Relaxed structures: CoNiCuSn

A uniaxial stress strained CoNiCuSn along [001]. Positive strain is tensile. Indices refer to the conventional cell of the ordered crystal (P21/m). The atoms and the rest of the lattice relaxed, so that the only stress is the imposed one.

CoNiCuSn (P21/m), -1.5% uniaxial strain along [001], spin-polarized, relaxed in PBE (VASP):
{"group": "P2_1/m", "cell": {"a": 4.752, "b": 4.286, "c": 5.27, "beta": 91.31}, "sites": [["Co", "2e", 0.1355, 0.75, 0.5054], ["Cu", "2e", 0.1523, 0.75, 0.0036], ["Ni", "2e", 0.3192, 0.25, 0.7596], ["Sn", "2e", 0.3542, 0.25, 0.2652]]}

CoNiCuSn (P21/m), -0.75% uniaxial strain along [001], spin-polarized, relaxed in PBE (VASP):
{"group": "P2_1/m", "cell": {"a": 4.733, "b": 4.281, "c": 5.31, "beta": 91.27}, "sites": [["Co", "2e", 0.1372, 0.75, 0.5049], ["Cu", "2e", 0.1533, 0.75, 0.003], ["Ni", "2e", 0.3188, 0.25, 0.7587], ["Sn", "2e", 0.3528, 0.25, 0.2647]]}

CoNiCuSn (P21/m), +0.75% uniaxial strain along [001], spin-polarized, relaxed in PBE (VASP):
{"group": "P2_1/m", "cell": {"a": 4.695, "b": 4.27, "c": 5.39, "beta": 91.23}, "sites": [["Co", "2e", 0.1402, 0.75, 0.5041], ["Cu", "2e", 0.1554, 0.75, 0.0019], ["Ni", "2e", 0.3178, 0.25, 0.7571], ["Sn", "2e", 0.3501, 0.25, 0.2641]]}

CoNiCuSn (P21/m), +1.5% uniaxial strain along [001], spin-polarized, relaxed in PBE (VASP):
{"group": "P2_1/m", "cell": {"a": 4.676, "b": 4.266, "c": 5.43, "beta": 91.17}, "sites": [["Co", "2e", 0.1418, 0.75, 0.5037], ["Cu", "2e", 0.1564, 0.75, 0.0014], ["Ni", "2e", 0.3171, 0.25, 0.7562], ["Sn", "2e", 0.3488, 0.25, 0.2637]]}

CoNiCuSn (P21/m), +1.5% uniaxial strain along [001], other dimensions held, spin-polarized, relaxed in PBE (VASP):
{"group": "P2_1/m", "cell": {"a": 4.713, "b": 4.276, "c": 5.43, "beta": 91.27}, "sites": [["Co", "2e", 0.1393, 0.75, 0.504], ["Cu", "2e", 0.1553, 0.75, 0.0016], ["Ni", "2e", 0.3172, 0.25, 0.7565], ["Sn", "2e", 0.3505, 0.25, 0.264]]}
